Trigonal MgHgBr2 from first principles

This crystal was modelled from MgHgCl2 (C2/m) by replacing Cl by Br.

How was it computed?
We optimised the atoms and lattice with plane-wave r2SCAN+rVV10 in our DFT code, keeping the symmetry. We then ran the hybrid HSE06 (our DFT code) on the result. For comparison we relaxed it with rVV10 (our DFT code).

Computing times, on virtual CPUs of a shared AMD EPYC server
Method | k-points | One run
r2SCAN+rVV10 (our DFT code) | 10×10×10 | 50 s on 1 CPU
rVV10 (our DFT code) | 10×10×10 | 28 s on 1 CPU
r2SCAN+SOC (our DFT code) | 10×10×10 | 50 s on 2 CPUs
HSE06 (our DFT code) | 10×10×10 | 35 s on 8 CPUs
RPA@r2SCAN (VASP) | n/a | not given
HSE06+BSE (VASP) | 8×8×8 | not given
One run is the wall time to compute the 4-atom cell from scratch, at fixed geometry with those k-points, plus any analysis of its bands, orbitals and charges, which differs between methods. The time of a method with +BSE in its name includes its semilocal bands and screening, but not the run whose gap it borrows. The RPA's time for a cell covers about twenty starts of its program, on the primitive cell and several k-meshes, which count as one run.

Spin-orbit coupling is left out of the properties listed below, though the crystal holds Hg. The formation energy's elemental references include the Br2 molecule.

What does the calculation predict?
Property | r2SCAN+rVV10 | HSE06 | rVV10
Band gap (eV) | 2.63 | 2.79 | 2.23
Formation energy (eV/atom) | −1.364 | n/a | −1.289
Volume per atom (Å³) | 28.87 | n/a | 29.63
Bulk modulus (GPa) | 18 | n/a | 18
Harmonic-mean electron mass (m_e) | 0.318 | 0.302 | 0.258
Harmonic-mean hole mass (m_e) | 0.95 | 0.82 | 0.99

In r2SCAN+rVV10 the gap is indirect; the valence edge is mainly Hg s; the conduction edge is mainly Hg p. Excitons were added by the Bethe-Salpeter equation (HSE06+BSE, in VASP), on r2SCAN bands moved rigidly to the gap of HSE06. In tests, such excitons' binding energies lay 10 to 90% above those of published calculations. The ions are held still. In a polar crystal their screening weakens the real binding, at times severalfold if it is well under 1 eV. The equation's k-mesh and limited bands can put its refractive index 5% off, or 10% near the absorption edge. HSE06's gap is often 1 to 3 eV too narrow in a wide-gap crystal, and about 1 eV in a thin film, which puts the excitons too low by as much, and an index up to 15% too high. In HSE06+BSE, the lowest direct exciton's binding energy is 0.61 eV, the lowest bright exciton's energy is 2.61 eV and the mean refractive index at 589 nm is 2.75. The binding energy counts from the smallest direct gap, and that exciton is bright.

What is known of its stability?
At 0 K, rVV10 finds no imaginary vibration at the zone centre. The RPA's numerical error is about 5 meV per atom in a crystal with a clear gap and 15 in one without, or at times three times that, so it doesn't resolve smaller differences. In RPA@r2SCAN (VASP), at the r2SCAN+rVV10 geometry, this crystal's formation energy from the elements is −1.368 eV/atom.

Where are the atoms?
The crystal is trigonal (R-3m). Its primitive cell in JSON:
{"lattice_angstrom": [[3.271, -1.8886, -0.0296], [3.271, 1.8886, -0.0296], [-2.0959, 0.0, 9.3673]], "species": ["Mg", "Br", "Br", "Hg"], "fractional": [[0.0, 0.0, 0.0], [0.2792, 0.2792, 0.8376], [0.7208, 0.7208, 0.1624], [0.5, 0.5, 0.5]]}

Mg has 6 Br at 2.66 Å.